Relaxed structures: MgPb

A uniaxial stress strained MgPb along [010]. Positive strain is tensile. The atoms and the rest of the lattice relaxed, so that the only stress is the imposed one.

MgPb (Pmma), -1% uniaxial strain along [010], relaxed in PBEsol (VASP):
{"group": "Pmma", "cell": {"a": 5.362, "b": 3.504, "c": 5.364}, "sites": [["Mg", "2f", 0.25, 0.5, 0.7597], ["Pb", "2e", 0.25, 0, 0.2585]]}

MgPb (Pmma), +1% uniaxial strain along [010], relaxed in PBEsol (VASP):
{"group": "Pmma", "cell": {"a": 5.326, "b": 3.575, "c": 5.324}, "sites": [["Mg", "2f", 0.25, 0.5, 0.7585], ["Pb", "2e", 0.25, 0, 0.2577]]}

MgPb (Pmma), +2% uniaxial strain along [010], relaxed in PBEsol (VASP) (doubtful):
{"group": "Pmma", "cell": {"a": 5.311, "b": 3.61, "c": 5.303}, "sites": [["Mg", "2f", 0.25, 0.5, 0.7585], ["Pb", "2e", 0.25, 0, 0.2578]]}

MgPb (Pmma), +2% uniaxial strain along [010], other dimensions held, relaxed in PBEsol (VASP):
{"group": "Pmma", "cell": {"a": 5.34, "b": 3.61, "c": 5.341}, "sites": [["Mg", "2f", 0.25, 0.5, 0.7587], ["Pb", "2e", 0.25, 0, 0.2579]]}
